Relaxed structures: Sr5Pb3F

In Sr5Pb3F, one Pb atom in 12 (9-fold site) was replaced by As, In or Sb. All runs used one cell of 36 atoms, in which the atoms and the lattice relaxed.

Sr5Pb3F (Fmmm), relaxed in r2SCAN:
{"group": "Fmmm", "cell": {"a": 12.335, "b": 12.345, "c": 15.946}, "sites": [["F", "8i", 0, 0, 0.25], ["Pb", "8f", 0.25, 0.25, 0.25], ["Pb", "8g", 0.1268, 0, 0.5], ["Pb", "8h", 0, 0.1264, 0], ["Sr", "8e", 0.25, 0.25, 0], ["Sr", "16m", 0, 0.1591, 0.3484], ["Sr", "16n", 0.1596, 0, 0.1518]]}

Sr5Pb3F (Fmmm), relaxed in PBEsol:
{"group": "Fmmm", "cell": {"a": 12.21, "b": 12.214, "c": 15.772}, "sites": [["F", "8i", 0, 0, 0.25], ["Pb", "8f", 0.25, 0.25, 0.25], ["Pb", "8g", 0.1274, 0, 0.5], ["Pb", "8h", 0, 0.1271, 0], ["Sr", "8e", 0.25, 0.25, 0], ["Sr", "16m", 0, 0.1594, 0.348], ["Sr", "16n", 0.1597, 0, 0.1521]]}

As substituting for Pb (9-fold site) in Sr5Pb3F (Fmmm), 1 in 12, relaxed in r2SCAN:
{"group": "Cmm2", "cell": {"a": 12.265, "b": 15.899, "c": 12.253}, "sites": [["As", "2b", 0, 0.5, 0.1274], ["F", "4e", 0, 0.251, 0.7528], ["F", "4e", 0, 0.2524, 0.2467], ["Pb", "2a", 0, 0, 0.6241], ["Pb", "2a", 0, 0, 0.8783], ["Pb", "2b", 0, 0.5, 0.3729], ["Pb", "4c", 0.25, 0.25, 0.001], ["Pb", "4c", 0.25, 0.25, 0.4992], ["Pb", "4d", 0.1267, 0, 0.2504], ["Pb", "4d", 0.1272, 0.5, 0.7484], ["Sr", "4d", 0.2433, 0.5, 0.0024], ["Sr", "4d", 0.249, 0, 0.4996], ["Sr", "4e", 0, 0.1505, 0.089], ["Sr", "4e", 0, 0.1533, 0.4076], ["Sr", "4e", 0, 0.3468, 0.5909], ["Sr", "4e", 0, 0.351, 0.9129], ["Sr", "8f", 0.1578, 0.3518, 0.2473], ["Sr", "8f", 0.16, 0.1521, 0.7516]]}

As substituting for Pb (9-fold site) in Sr5Pb3F (Fmmm), 1 in 12, relaxed in PBEsol:
{"group": "Cmm2", "cell": {"a": 12.142, "b": 15.726, "c": 12.122}, "sites": [["As", "2b", 0, 0.5, 0.127], ["F", "4e", 0, 0.2513, 0.7531], ["F", "4e", 0, 0.2523, 0.2465], ["Pb", "2a", 0, 0, 0.6234], ["Pb", "2a", 0, 0, 0.879], ["Pb", "2b", 0, 0.5, 0.3732], ["Pb", "4c", 0.25, 0.25, 0.0009], ["Pb", "4c", 0.25, 0.25, 0.499], ["Pb", "4d", 0.1272, 0, 0.2506], ["Pb", "4d", 0.1281, 0.5, 0.7484], ["Sr", "4d", 0.2432, 0.5, 0.0026], ["Sr", "4d", 0.2489, 0, 0.4996], ["Sr", "4e", 0, 0.1508, 0.0888], ["Sr", "4e", 0, 0.1538, 0.4078], ["Sr", "4e", 0, 0.3467, 0.5906], ["Sr", "4e", 0, 0.3511, 0.9138], ["Sr", "8f", 0.158, 0.3514, 0.2469], ["Sr", "8f", 0.1599, 0.1526, 0.7516]]}

As substituting for Pb (9-fold site) in Sr5Pb3F (Fmmm), 1 in 12, relaxed in HSE06:
{"group": "Cmm2", "cell": {"a": 12.282, "b": 15.958, "c": 12.281}, "sites": [["As", "2b", 0, 0.5, 0.1283], ["F", "4e", 0, 0.251, 0.7528], ["F", "4e", 0, 0.2525, 0.2465], ["Pb", "2a", 0, 0, 0.6249], ["Pb", "2a", 0, 0, 0.8775], ["Pb", "2b", 0, 0.5, 0.3723], ["Pb", "4c", 0.25, 0.25, 0.0009], ["Pb", "4c", 0.25, 0.25, 0.4994], ["Pb", "4d", 0.1264, 0, 0.2507], ["Pb", "4d", 0.1271, 0.5, 0.7483], ["Sr", "4d", 0.2427, 0.5, 0.0027], ["Sr", "4d", 0.2494, 0, 0.4994], ["Sr", "4e", 0, 0.1506, 0.0894], ["Sr", "4e", 0, 0.1537, 0.407], ["Sr", "4e", 0, 0.3468, 0.5912], ["Sr", "4e", 0, 0.3511, 0.9123], ["Sr", "8f", 0.1575, 0.3519, 0.2471], ["Sr", "8f", 0.1602, 0.1525, 0.7518]]}

As substituting for Pb (9-fold site) in Sr5Pb3F (Fmmm), 1 in 12, relaxed in HSE12s:
{"group": "Cmm2", "cell": {"a": 12.279, "b": 15.968, "c": 12.281}, "sites": [["As", "2b", 0, 0.5, 0.1287], ["F", "4e", 0, 0.251, 0.7526], ["F", "4e", 0, 0.2526, 0.2465], ["Pb", "2a", 0, 0, 0.6251], ["Pb", "2a", 0, 0, 0.8776], ["Pb", "2b", 0, 0.5, 0.3722], ["Pb", "4c", 0.25, 0.25, 0.001], ["Pb", "4c", 0.25, 0.25, 0.4993], ["Pb", "4d", 0.1262, 0, 0.2506], ["Pb", "4d", 0.127, 0.5, 0.7484], ["Sr", "4d", 0.2424, 0.5, 0.0029], ["Sr", "4d", 0.2494, 0, 0.4994], ["Sr", "4e", 0, 0.151, 0.0899], ["Sr", "4e", 0, 0.1541, 0.4066], ["Sr", "4e", 0, 0.3464, 0.5916], ["Sr", "4e", 0, 0.3504, 0.9116], ["Sr", "8f", 0.157, 0.3516, 0.2472], ["Sr", "8f", 0.1596, 0.1527, 0.7517]]}

In substituting for Pb (9-fold site) in Sr5Pb3F (Fmmm), 1 in 12, relaxed in r2SCAN:
{"group": "Cmm2", "cell": {"a": 12.265, "b": 16.032, "c": 12.368}, "sites": [["F", "4e", 0, 0.2481, 0.2516], ["F", "4e", 0, 0.2495, 0.7489], ["In", "2b", 0, 0.5, 0.1287], ["Pb", "2a", 0, 0, 0.623], ["Pb", "2a", 0, 0, 0.8757], ["Pb", "2b", 0, 0.5, 0.3674], ["Pb", "4c", 0.25, 0.25, 0.0011], ["Pb", "4c", 0.25, 0.25, 0.4998], ["Pb", "4d", 0.1266, 0.5, 0.7505], ["Pb", "4d", 0.1296, 0, 0.2502], ["Sr", "4d", 0.248, 0.5, 0.4998], ["Sr", "4d", 0.2493, 0, 0.9984], ["Sr", "4e", 0, 0.1493, 0.41], ["Sr", "4e", 0, 0.1506, 0.0919], ["Sr", "4e", 0, 0.3469, 0.9065], ["Sr", "4e", 0, 0.3483, 0.5909], ["Sr", "8f", 0.1602, 0.1507, 0.7487], ["Sr", "8f", 0.1609, 0.3446, 0.2529]]}

In substituting for Pb (9-fold site) in Sr5Pb3F (Fmmm), 1 in 12, relaxed in PBEsol:
{"group": "Cmm2", "cell": {"a": 12.146, "b": 15.829, "c": 12.243}, "sites": [["F", "4e", 0, 0.2484, 0.2514], ["F", "4e", 0, 0.2496, 0.749], ["In", "2b", 0, 0.5, 0.1267], ["Pb", "2a", 0, 0, 0.6225], ["Pb", "2a", 0, 0, 0.8765], ["Pb", "2b", 0, 0.5, 0.369], ["Pb", "4c", 0.25, 0.25, 0.001], ["Pb", "4c", 0.25, 0.25, 0.4998], ["Pb", "4d", 0.1272, 0.5, 0.7505], ["Pb", "4d", 0.1297, 0, 0.2503], ["Sr", "4d", 0.2478, 0.5, 0.4997], ["Sr", "4d", 0.25, 0, 0.999], ["Sr", "4e", 0, 0.1501, 0.4102], ["Sr", "4e", 0, 0.1511, 0.0916], ["Sr", "4e", 0, 0.3467, 0.9071], ["Sr", "4e", 0, 0.3481, 0.5904], ["Sr", "8f", 0.1603, 0.1512, 0.7489], ["Sr", "8f", 0.1607, 0.3449, 0.2523]]}

In substituting for Pb (9-fold site) in Sr5Pb3F (Fmmm), 1 in 12, relaxed in HSE06:
{"group": "Cmm2", "cell": {"a": 12.265, "b": 16.134, "c": 12.403}, "sites": [["F", "4e", 0, 0.248, 0.2519], ["F", "4e", 0, 0.2494, 0.7487], ["In", "2b", 0, 0.5, 0.1297], ["Pb", "2a", 0, 0, 0.6235], ["Pb", "2a", 0, 0, 0.8745], ["Pb", "2b", 0, 0.5, 0.3653], ["Pb", "4c", 0.25, 0.25, 0.0012], ["Pb", "4c", 0.25, 0.25, 0.5001], ["Pb", "4d", 0.1261, 0.5, 0.7506], ["Pb", "4d", 0.1307, 0, 0.25], ["Sr", "4d", 0.2481, 0.5, 0.5], ["Sr", "4d", 0.2483, 0, 0.9975], ["Sr", "4e", 0, 0.1486, 0.4093], ["Sr", "4e", 0, 0.1503, 0.0927], ["Sr", "4e", 0, 0.3459, 0.9054], ["Sr", "4e", 0, 0.3476, 0.5915], ["Sr", "8f", 0.1604, 0.1506, 0.7485], ["Sr", "8f", 0.1612, 0.3437, 0.2538]]}

In substituting for Pb (9-fold site) in Sr5Pb3F (Fmmm), 1 in 12, relaxed in HSE12s:
{"group": "Cmm2", "cell": {"a": 12.275, "b": 16.128, "c": 12.402}, "sites": [["F", "4e", 0, 0.248, 0.2519], ["F", "4e", 0, 0.2494, 0.7488], ["In", "2b", 0, 0.5, 0.1294], ["Pb", "2a", 0, 0, 0.6236], ["Pb", "2a", 0, 0, 0.8745], ["Pb", "2b", 0, 0.5, 0.3657], ["Pb", "4c", 0.25, 0.25, 0.0012], ["Pb", "4c", 0.25, 0.25, 0.5001], ["Pb", "4d", 0.126, 0.5, 0.7505], ["Pb", "4d", 0.13, 0, 0.2501], ["Sr", "4d", 0.248, 0.5, 0.4998], ["Sr", "4d", 0.2484, 0, 0.9977], ["Sr", "4e", 0, 0.1492, 0.409], ["Sr", "4e", 0, 0.1509, 0.093], ["Sr", "4e", 0, 0.3458, 0.9052], ["Sr", "4e", 0, 0.3474, 0.5919], ["Sr", "8f", 0.1597, 0.1511, 0.7485], ["Sr", "8f", 0.1604, 0.3436, 0.2536]]}

Sb substituting for Pb (9-fold site) in Sr5Pb3F (Fmmm), 1 in 12, relaxed in r2SCAN:
{"group": "Cmm2", "cell": {"a": 12.318, "b": 15.958, "c": 12.293}, "sites": [["F", "4e", 0, 0.2502, 0.7508], ["F", "4e", 0, 0.2518, 0.2487], ["Pb", "2a", 0, 0, 0.6237], ["Pb", "2a", 0, 0, 0.877], ["Pb", "2b", 0, 0.5, 0.3776], ["Pb", "4c", 0.25, 0.25, 0.0006], ["Pb", "4c", 0.25, 0.25, 0.4999], ["Pb", "4d", 0.1266, 0, 0.2501], ["Pb", "4d", 0.1268, 0.5, 0.7482], ["Sb", "2b", 0, 0.5, 0.1245], ["Sr", "4d", 0.2486, 0, 0.5], ["Sr", "4d", 0.249, 0.5, 0.9997], ["Sr", "4e", 0, 0.1515, 0.0902], ["Sr", "4e", 0, 0.1523, 0.4085], ["Sr", "4e", 0, 0.3471, 0.5904], ["Sr", "4e", 0, 0.3493, 0.9099], ["Sr", "8f", 0.1594, 0.3498, 0.2504], ["Sr", "8f", 0.1598, 0.152, 0.7504]]}

Sb substituting for Pb (9-fold site) in Sr5Pb3F (Fmmm), 1 in 12, relaxed in PBEsol:
{"group": "Cmm2", "cell": {"a": 12.193, "b": 15.778, "c": 12.163}, "sites": [["F", "4e", 0, 0.2504, 0.751], ["F", "4e", 0, 0.2519, 0.2485], ["Pb", "2a", 0, 0, 0.623], ["Pb", "2a", 0, 0, 0.8776], ["Pb", "2b", 0, 0.5, 0.378], ["Pb", "4c", 0.25, 0.25, 0.0006], ["Pb", "4c", 0.25, 0.25, 0.4998], ["Pb", "4d", 0.1271, 0, 0.2504], ["Pb", "4d", 0.1276, 0.5, 0.7483], ["Sb", "2b", 0, 0.5, 0.1238], ["Sr", "4d", 0.2485, 0, 0.5], ["Sr", "4d", 0.249, 0.5, 0.9999], ["Sr", "4e", 0, 0.1518, 0.09], ["Sr", "4e", 0, 0.1529, 0.4086], ["Sr", "4e", 0, 0.3469, 0.5902], ["Sr", "4e", 0, 0.3492, 0.9105], ["Sr", "8f", 0.1596, 0.3495, 0.25], ["Sr", "8f", 0.1599, 0.1525, 0.7505]]}

Sb substituting for Pb (9-fold site) in Sr5Pb3F (Fmmm), 1 in 12, relaxed in HSE06:
{"group": "Cmm2", "cell": {"a": 12.335, "b": 16.014, "c": 12.321}, "sites": [["F", "4e", 0, 0.2502, 0.7509], ["F", "4e", 0, 0.252, 0.2485], ["Pb", "2a", 0, 0, 0.6244], ["Pb", "2a", 0, 0, 0.8762], ["Pb", "2b", 0, 0.5, 0.377], ["Pb", "4c", 0.25, 0.25, 0.0005], ["Pb", "4c", 0.25, 0.25, 0.5001], ["Pb", "4d", 0.1264, 0, 0.2503], ["Pb", "4d", 0.1266, 0.5, 0.7481], ["Sb", "2b", 0, 0.5, 0.1249], ["Sr", "4d", 0.2485, 0.5, 0.9999], ["Sr", "4d", 0.249, 0, 0.4998], ["Sr", "4e", 0, 0.1515, 0.0906], ["Sr", "4e", 0, 0.1526, 0.4079], ["Sr", "4e", 0, 0.3469, 0.5907], ["Sr", "4e", 0, 0.3494, 0.9096], ["Sr", "8f", 0.1591, 0.3499, 0.2503], ["Sr", "8f", 0.16, 0.1523, 0.7506]]}

Sb substituting for Pb (9-fold site) in Sr5Pb3F (Fmmm), 1 in 12, relaxed in HSE12s:
{"group": "Cmm2", "cell": {"a": 12.333, "b": 16.024, "c": 12.318}, "sites": [["F", "4e", 0, 0.2502, 0.7509], ["F", "4e", 0, 0.252, 0.2485], ["Pb", "2a", 0, 0, 0.6246], ["Pb", "2a", 0, 0, 0.8762], ["Pb", "2b", 0, 0.5, 0.3769], ["Pb", "4c", 0.25, 0.25, 0.0006], ["Pb", "4c", 0.25, 0.25, 0.5], ["Pb", "4d", 0.1261, 0, 0.2503], ["Pb", "4d", 0.1264, 0.5, 0.7482], ["Sb", "2b", 0, 0.5, 0.125], ["Sr", "4d", 0.2484, 0.5, 0], ["Sr", "4d", 0.249, 0, 0.4997], ["Sr", "4e", 0, 0.152, 0.0911], ["Sr", "4e", 0, 0.153, 0.4075], ["Sr", "4e", 0, 0.3466, 0.5912], ["Sr", "4e", 0, 0.3489, 0.9091], ["Sr", "8f", 0.1585, 0.3496, 0.2503], ["Sr", "8f", 0.1594, 0.1526, 0.7505]]}
